Relaxed structures: ZnInGaSe3Te

One point defect at a time was put into ZnInGaSe3Te: Ga-on-Te antisite; Se interstitial; In interstitial. The perfect cell has 35 atoms. Its lattice was held, and the atoms relaxed.

A neutral Ga-on-Te antisite in ZnInGaSe3Te (P1), 35-atom cell, spin-polarized, relaxed in r2SCAN:
35
Lattice="2.6538 8.7352 -5.6201 8.7925 -3.0168 -5.633 -2.8113 -8.8767 -5.659" pbc="T T T"
Te 7.06 -1.811 -15.241
Ga 8.611 -0.085 -14.022
Se 7.151 -4.543 -12.757
Se 4.201 -1.499 -12.768
Se 7.017 1.274 -12.754
In 8.666 -3.002 -11.286
Zn 5.73 -0.278 -11.319
In 8.466 2.881 -11.254
Zn 5.895 -5.997 -11.198
In 2.722 -3.008 -11.22
Ga 4.483 1.492 -9.91
Se 1.283 -1.389 -9.76
Se 7.189 -1.444 -9.754
Se 6.917 4.35 -9.771
Se 7.321 -7.337 -9.722
Te 4.294 -4.629 -9.601
Te 10.018 1.259 -9.627
Ga -0.063 -2.89 -8.382
Ga 5.821 -2.91 -8.375
Ga 5.699 2.785 -8.242
Se 1.418 -4.335 -7.151
Se 4.259 -1.477 -7.173
Se 1.402 1.525 -7.17
Se 7.33 -4.36 -7.143
Se 4.143 4.287 -7.097
Se 7.317 1.484 -7.007
Zn 2.896 -2.993 -5.708
Zn 8.762 -3 -5.654
In -0.055 -5.977 -5.614
In 5.709 0.02 -5.566
Zn 2.777 2.887 -5.612
Se 4.21 1.567 -4.079
Te 1.366 -1.655 -4.016
Ga 2.83 0.09 -2.738
Se 1.226 1.469 -1.558

A neutral Ga-on-Te antisite in ZnInGaSe3Te (P1), 35-atom cell, spin-polarized, relaxed in PBEsol:
35
Lattice="2.6171 8.6207 -5.5811 8.6812 -2.9777 -5.5898 -2.7689 -8.7544 -5.6089" pbc="T T T"
Te 6.938 -1.818 -15.101
Ga 8.496 -0.075 -13.916
Se 7.027 -4.451 -12.68
Se 4.181 -1.523 -12.717
Se 6.879 1.286 -12.673
In 8.565 -2.956 -11.201
Zn 5.652 -0.298 -11.242
In 8.355 2.846 -11.164
Zn 5.831 -5.909 -11.102
In 2.689 -2.959 -11.123
Ga 4.408 1.396 -9.806
Se 7.133 -1.378 -9.656
Se 1.303 -1.316 -9.652
Se 6.869 4.353 -9.664
Se 7.269 -7.19 -9.608
Te 4.212 -4.605 -9.496
Te 9.861 1.204 -9.526
Ga 5.752 -2.87 -8.313
Ga -0.052 -2.847 -8.311
Ga 5.626 2.76 -8.187
Se 1.44 -4.313 -7.109
Se 7.277 -4.336 -7.113
Se 4.171 -1.421 -7.149
Se 1.424 1.486 -7.146
Se 4.048 4.267 -7.071
Se 7.27 1.443 -6.983
Zn 2.87 -2.949 -5.663
In -0.06 -5.906 -5.551
Zn 8.649 -2.964 -5.606
Zn 2.741 2.852 -5.57
In 5.639 0.03 -5.531
Te 1.319 -1.674 -3.966
Se 4.185 1.592 -4.025
Ga 2.789 0.091 -2.724
Se 1.165 1.477 -1.572

A neutral Se interstitial in ZnInGaSe3Te (P1), 35-atom cell, relaxed in r2SCAN:
36
Lattice="2.6538 8.7352 -5.6201 8.7925 -3.0168 -5.633 -2.8113 -8.8767 -5.659" pbc="T T T"
Te 7.024 -2.025 -15.29
Ga 8.659 -0.377 -14.092
Se 7.089 1.06 -13.003
Se 7.063 -4.564 -12.612
Se 4.229 -1.478 -12.605
In 8.698 2.738 -11.794
Zn 5.778 -0.093 -11.253
In 8.67 -3.096 -11.18
In 2.674 -3.01 -11.151
Zn 5.821 -6.111 -11.136
Se 1.166 -1.399 -9.755
Se 7.242 -1.417 -9.78
Se 7.302 -7.479 -9.72
Te 9.745 1.296 -9.696
Te 4.288 -4.628 -9.552
Te 4.243 1.338 -9.641
Se 7.191 4.481 -8.912
Ga 5.863 -2.87 -8.451
Ga -0.341 -2.833 -8.499
Ga 5.654 2.891 -8.017
Se 7.535 -4.306 -7.419
Se 1.254 -4.225 -7.396
Se 4.344 -1.332 -7.34
Se -1.47 -7.396 -7.194
Se 1.416 1.358 -7.095
Se 7.194 1.382 -6.905
Se 3.984 4.258 -6.903
Zn 2.795 -2.709 -6.142
In 0.048 -5.819 -5.71
Zn 8.787 -3.003 -5.744
Se 3.858 -4.794 -5.454
Zn 2.629 2.807 -5.475
In 5.655 -0.073 -5.448
Te 1.521 -1.774 -4.062
Se 4.181 1.532 -4.017
Ga 2.892 0.004 -2.678

A neutral Se interstitial in ZnInGaSe3Te (P1), 35-atom cell, relaxed in PBEsol:
36
Lattice="2.6171 8.6207 -5.5811 8.6812 -2.9777 -5.5898 -2.7689 -8.7544 -5.6089" pbc="T T T"
Te 6.908 -2.044 -15.151
Ga 8.565 -0.392 -13.989
Se 6.969 1.052 -12.938
Se 6.907 -4.454 -12.525
Se 4.223 -1.498 -12.521
In 8.594 2.699 -11.718
Zn 5.719 -0.094 -11.16
In 8.571 -3.066 -11.081
Zn 5.75 -6.027 -11.03
In 2.64 -2.967 -11.041
Se 7.196 -1.357 -9.672
Se 7.248 -7.343 -9.61
Se 1.179 -1.319 -9.648
Te 4.162 1.291 -9.553
Te 9.571 1.25 -9.601
Te 4.203 -4.608 -9.428
Se 7.112 4.462 -8.853
Ga -0.365 -2.762 -8.443
Ga 5.796 -2.834 -8.384
Ga 5.581 2.858 -7.949
Se 7.493 -4.278 -7.4
Se 1.257 -4.162 -7.379
Se 4.274 -1.267 -7.314
Se -1.478 -7.263 -7.169
Se 1.45 1.3 -7.054
Se 7.143 1.337 -6.878
Se 3.891 4.231 -6.867
Zn 2.767 -2.657 -6.11
In 0.057 -5.727 -5.674
Zn 8.675 -2.963 -5.709
Se 3.773 -4.757 -5.42
In 5.586 -0.065 -5.393
Zn 2.585 2.768 -5.421
Te 1.505 -1.804 -4.008
Se 4.158 1.562 -3.953
Ga 2.865 -0.001 -2.653

A neutral In interstitial in ZnInGaSe3Te (P1), 35-atom cell, relaxed in r2SCAN:
36
Lattice="2.6538 8.7352 -5.6201 8.7925 -3.0168 -5.633 -2.8113 -8.8767 -5.659" pbc="T T T"
Te 7.079 -1.806 -15.246
Ga 8.79 -0.231 -14.059
Se 7.008 -4.386 -12.679
Se 4.261 -1.444 -12.68
Se 7.342 1.007 -12.514
Zn 5.947 -6.067 -11.199
In 2.721 -2.96 -11.168
In 8.638 -3.001 -11.162
Zn 5.672 -0.218 -11.059
In 8.549 2.897 -11.125
Se 1.286 -1.258 -9.78
Se 7.39 -7.398 -9.736
Se 7.016 4.443 -9.691
Te 4.29 -4.707 -9.579
Se 7.152 -1.515 -9.605
Te 4.189 1.177 -9.408
Ga -0.159 -2.583 -8.387
Ga 5.828 -3.023 -8.268
Ga 5.709 2.947 -8.295
In 2.347 -6.38 -7.646
Se -1.572 -7.364 -7.182
Se 7.383 -4.439 -7.105
Se 4.295 -1.568 -7.114
Se 1.451 1.409 -7.063
Se 7.332 1.577 -7.113
Se 4.138 4.347 -7.077
Se 1.31 -3.78 -6.962
In 0.128 -5.946 -5.685
Zn 8.756 -2.964 -5.691
In 5.85 -0.014 -5.708
Zn 2.721 2.975 -5.651
Zn 3.007 -2.82 -5.492
Se 4.07 1.365 -4.304
Te 1.325 -1.674 -3.872
Te 1.334 4.329 -3.865
Ga 2.789 0.041 -2.618

A neutral In interstitial in ZnInGaSe3Te (P1), 35-atom cell, relaxed in PBEsol:
36
Lattice="2.6171 8.6207 -5.5811 8.6812 -2.9777 -5.5898 -2.7689 -8.7544 -5.6089" pbc="T T T"
Te 6.925 -1.812 -15.11
Ga 8.659 -0.234 -13.972
Se 6.885 -4.288 -12.594
Se 4.259 -1.467 -12.605
Se 7.283 0.999 -12.371
Zn 5.828 -5.952 -11.127
In 8.546 -2.93 -11.089
In 2.72 -2.934 -11.049
Zn 5.604 -0.235 -10.974
In 8.481 2.904 -11.008
Se 7.284 -7.2 -9.607
Se 1.309 -1.229 -9.642
Se 6.977 4.471 -9.583
Se 7.09 -1.46 -9.494
Te 4.195 -4.73 -9.448
Te 4.094 1.176 -9.361
Ga -0.169 -2.579 -8.295
Ga 5.76 -3.021 -8.218
Ga 5.641 2.945 -8.248
In 2.262 -6.477 -7.532
Se -1.563 -7.206 -7.091
Se 7.368 -4.406 -7.071
Se 4.198 -1.54 -7.128
Se 1.479 1.372 -7.074
Se 7.292 1.538 -7.15
Se 4.054 4.369 -7.084
Se 1.324 -3.84 -6.898
In 5.787 -0.018 -5.727
Zn 2.684 2.975 -5.663
In 0.048 -5.8 -5.558
Zn 8.661 -2.929 -5.602
Zn 2.971 -2.766 -5.445
Se 4.029 1.375 -4.355
Te 1.286 -1.651 -3.822
Te 1.292 4.204 -3.818
Ga 2.795 0.081 -2.592
